Relaxed structures: In2AlPAs2

In In2AlPAs2, every P atom was replaced by N or Sb. Each began in the structure of In2AlPAs2, and the atoms and the lattice relaxed within its symmetry.

In2AlPAs2 (P3m1), relaxed in r2SCAN:
{"group": "P3m1", "cell": {"a": 4.167, "c": 10.225}, "sites": [["Al", "1a", 0, 0, 0.2505], ["As", "1a", 0, 0, 0.0112], ["As", "1b", "1/3", "2/3", 0.323], ["In", "1b", "1/3", "2/3", 0.5824], ["In", "1c", "2/3", "1/3", 0.916], ["P", "1c", "2/3", "1/3", 0.6668]]}

In2AlNAs2 (P3m1), relaxed in r2SCAN:
{"group": "P3m1", "cell": {"a": 3.945, "c": 9.799}, "sites": [["Al", "1a", 0, 0, 0.2519], ["As", "1a", 0, 0, 0.0029], ["As", "1b", "1/3", "2/3", 0.3371], ["In", "1b", "1/3", "2/3", 0.6076], ["In", "1c", "2/3", "1/3", 0.8855], ["N", "1c", "2/3", "1/3", 0.665]]}

In2AlSbAs2 (P3m1), relaxed in r2SCAN:
{"group": "P3m1", "cell": {"a": 4.319, "c": 10.636}, "sites": [["Al", "1a", 0, 0, 0.2494], ["As", "1a", 0, 0, 0.0188], ["As", "1b", "1/3", "2/3", 0.3138], ["In", "1b", "1/3", "2/3", 0.5625], ["In", "1c", "2/3", "1/3", 0.9351], ["Sb", "1c", "2/3", "1/3", 0.6703]]}
